Relaxed structures: Si

Biaxial strain was applied to pure Si in the (0001) plane. Positive strain is tensile. The atoms and the rest of the lattice relaxed, so that the only stress is the imposed one.

Si (P63/mmc), -0.75% biaxial strain in the (0001) plane, relaxed in PBEsol (VASP):
{"group": "P6_3/mmc", "cell": {"a": 3.797, "c": 6.344}, "sites": [["Si", "4f", "1/3", "2/3", 0.0637]]}

Si (P63/mmc), -1.5% biaxial strain in the (0001) plane, relaxed in PBEsol (VASP):
{"group": "P6_3/mmc", "cell": {"a": 3.769, "c": 6.363}, "sites": [["Si", "4f", "1/3", "2/3", 0.0645]]}

Si (P63/mmc), -2.25% biaxial strain in the (0001) plane, relaxed in PBEsol (VASP):
{"group": "P6_3/mmc", "cell": {"a": 3.74, "c": 6.383}, "sites": [["Si", "4f", "1/3", "2/3", 0.0653]]}

Si (P63/mmc), -2.25% biaxial strain in the (0001) plane, other dimensions held, relaxed in PBEsol (VASP):
{"group": "P6_3/mmc", "cell": {"a": 3.74, "c": 6.326}, "sites": [["Si", "4f", "1/3", "2/3", 0.0648]]}
